Computed properties of Hf4C2AsTe (P-6m2)

The starting structure is a calculated one from the Open Quantum Materials Database.

Method
We optimised the atoms and lattice with plane-wave r2SCAN in our DFT code, keeping the symmetry. For comparison we relaxed it with PBEsol (our DFT code) and the machine-learned potential SevenNet-l3i5.

Computing times, on virtual CPUs of a shared AMD EPYC server
Method | k-points | One run
r2SCAN (our DFT code) | 13×13×3 | 84 s on 1 CPU
r2SCAN (VASP) | 13×13×3 | not given
PBEsol (our DFT code) | 13×13×3 | 52 s on 1 CPU
HSE06 (our DFT code) | 12×12×3 | 59 s on 12 CPUs
HSE12s (our DFT code) | 12×12×3 | 70 s on 12 CPUs
SevenNet-l3i5 | n/a | under 1 s on 1 CPU
One run is the wall time to compute the 8-atom cell from scratch, at fixed geometry with those k-points, plus any analysis of its bands, orbitals and charges, which differs between methods.

The formation energy's elemental references include diamond-cubic C. The density of states is a broadened average over interpolated bands, and can be 20% or more from the value at the Fermi level itself.

Properties
Property | r2SCAN | PBEsol | SevenNet-l3i5
Formation energy (eV/atom) | −1.051 | −0.981 | −0.943
Volume per atom (Å³) | 16.65 | 16.23 | 16.84
Bulk modulus (GPa) | n/a | 169 | 167
Density of states at E_F (states/eV per atom) | 0.28 | 0.30 | n/a
Shear modulus (GPa) | n/a | 113 | 64
Debye temperature from elasticity (K) | n/a | 399 | 306
Highest phonon at Γ (cm⁻¹) | n/a | 550 | 560

It has no band gap in r2SCAN, and the states at the Fermi level are mainly Hf d. It has none in HSE06 or HSE12s either.

Stability
At 0 K, PBEsol finds no imaginary vibration at the zone centre.

Structure
data_Hf4C2AsTe
_symmetry_space_group_name_H-M 'P-6m2'
_symmetry_Int_Tables_number 187
_cell_length_a 3.473
_cell_length_b 3.473
_cell_length_c 12.75
_cell_angle_alpha 90
_cell_angle_beta 90
_cell_angle_gamma 120
loop_
_atom_site_label
_atom_site_fract_x
_atom_site_fract_y
_atom_site_fract_z
C1 0.3333 0.6667 0.2402
As1 0.6667 0.3333 0
Te1 0 0 0.5
Hf1 0.6667 0.3333 0.3325
Hf2 0 0 0.1447